Relaxed structures: HfPdNiAl

One point defect at a time was put into HfPdNiAl: Pd-on-Hf antisite; Al interstitial. The perfect cell has 32 atoms. Its lattice was held, and the atoms relaxed.

A neutral Pd-on-Hf antisite in HfPdNiAl (P-3m1), 32-atom cell, relaxed in r2SCAN:
{"group": "P3m1", "cell": {"a": 8.304, "c": 8.331}, "sites": [["Al", "1b", "1/3", "2/3", 0.0015], ["Al", "1b", "1/3", "2/3", 0.505], ["Al", "3d", 0.3351, 0.1675, 0.5091], ["Al", "3d", 0.3366, 0.1683, 0.9876], ["Hf", "1a", 0, 0, 0.2309], ["Hf", "3d", 0.1677, 0.3353, 0.7663], ["Hf", "3d", 0.5004, 0.0009, 0.2327], ["Ni", "1a", 0, 0, 0.9202], ["Ni", "1c", "2/3", "1/3", 0.0769], ["Ni", "3d", 0.0046, 0.5023, 0.9238], ["Ni", "3d", 0.1655, 0.3311, 0.078], ["Pd", "1a", 0, 0, 0.5943], ["Pd", "1c", "2/3", "1/3", 0.4076], ["Pd", "1c", "2/3", "1/3", 0.7687], ["Pd", "3d", 0.0007, 0.5004, 0.5962], ["Pd", "3d", 0.166, 0.3321, 0.4046]]}

A neutral Pd-on-Hf antisite in HfPdNiAl (P-3m1), 32-atom cell, relaxed in PBEsol:
{"group": "P3m1", "cell": {"a": 8.293, "c": 8.238}, "sites": [["Al", "1a", 0, 0, 0.0037], ["Al", "1a", 0, 0, 0.5015], ["Al", "3d", 0.5009, 0.0018, 0.5113], ["Al", "3d", 0.5018, 0.0036, 0.9859], ["Hf", "1b", "1/3", "2/3", 0.2318], ["Hf", "3d", 0.165, 0.33, 0.7652], ["Hf", "3d", 0.3357, 0.1678, 0.234], ["Ni", "1b", "1/3", "2/3", 0.9193], ["Ni", "1c", "2/3", "1/3", 0.0777], ["Ni", "3d", 0.1678, 0.3356, 0.0785], ["Ni", "3d", 0.3286, 0.1643, 0.923], ["Pd", "1b", "1/3", "2/3", 0.594], ["Pd", "1c", "2/3", "1/3", 0.4092], ["Pd", "1c", "2/3", "1/3", 0.7674], ["Pd", "3d", 0.1675, 0.335, 0.4051], ["Pd", "3d", 0.3321, 0.1661, 0.5955]]}
